Relaxed structures: HgS

The crystal structure of HgS was changed from P3221 to P3121, R-3m or zinc blende. The composition was held, and the atoms and the lattice relaxed within each structure's symmetry.

HgS (P3221), relaxed in LDA (SIESTA):
{"group": "P3_221", "cell": {"a": 3.972, "c": 9.346}, "sites": [["Hg", "3b", 0, 0.6597, "5/6"], ["S", "3a", 0, 0.5518, "1/3"]]}

HgS (P3121), unstable to distortion according to a learned potential, relaxed in r2SCAN+D3(BJ) (VASP):
{"group": "P3_121", "cell": {"a": 3.897, "c": 9.6}, "sites": [["Hg", "3a", 0, 0.3567, "2/3"], ["S", "3b", 0, 0.2705, "1/6"]]}

HgS (P3121), unstable to distortion according to a learned potential, relaxed in rev-vdW-DF2 (Quantum ESPRESSO):
{"group": "P3_121", "cell": {"a": 3.917, "c": 9.633}, "sites": [["Hg", "3a", 0, 0.354, "2/3"], ["S", "3b", 0, 0.2761, "1/6"]]}

HgS (P3121), unstable to distortion according to a learned potential, relaxed in LDA (SIESTA):
{"group": "P3_121", "cell": {"a": 3.841, "c": 9.418}, "sites": [["Hg", "3a", 0, 0.3355, "2/3"], ["S", "3b", 0, 0.3246, "1/6"]]}

HgS (Fm-3m), unstable to distortion according to a learned potential, relaxed in LDA (SIESTA):
{"group": "Fm-3m", "cell": {"a": 5.434}, "sites": [["Hg", "4a", 0, 0, 0], ["S", "4b", 0, 0, 0.5]]}

HgS (F-43m), relaxed in LDA (SIESTA):
{"group": "F-43m", "cell": {"a": 5.858}, "sites": [["Hg", "4a", 0, 0, 0], ["S", "4c", 0.25, 0.25, 0.25]]}
